Relaxed structures: CrSi2

In CrSi2, every Cr atom was replaced by Mo or W. Each began in the structure of CrSi2, and the atoms and the lattice relaxed within its symmetry.

MoSi2 (P6422), relaxed in PBE (GPAW):
{"group": "P6_422", "cell": {"a": 4.618, "c": 6.614}, "sites": [["Mo", "3d", 0, 0.5, "5/6"], ["Si", "6j", 0.164, 0.3281, 0.5]]}

WSi2 (P6422), relaxed in PBE (GPAW):
{"group": "P6_422", "cell": {"a": 4.619, "c": 6.65}, "sites": [["Si", "6j", 0.1637, 0.3274, 0.5], ["W", "3d", 0, 0.5, "5/6"]]}

WSi2 (P6422), relaxed in LDA (VASP):
{"group": "P6_422", "cell": {"a": 4.563, "c": 6.582}, "sites": [["Si", "6j", 0.1639, 0.3278, 0.5], ["W", "3d", 0, 0.5, "5/6"]]}

WSi2 (P6422), held on the lattice of CrSi2, relaxed in PBE (GPAW):
{"group": "P6_422", "cell": {"a": 4.413, "c": 6.372}, "sites": [["Si", "6j", 0.1632, 0.3265, 0.5], ["W", "3d", 0, 0.5, "5/6"]]}

WSi2 (P6422), held on the lattice of CrSi2, relaxed in r2SCAN (GPAW):
{"group": "P6_422", "cell": {"a": 4.375, "c": 6.324}, "sites": [["Si", "6j", 0.1632, 0.3263, 0.5], ["W", "3d", 0, 0.5, "5/6"]]}
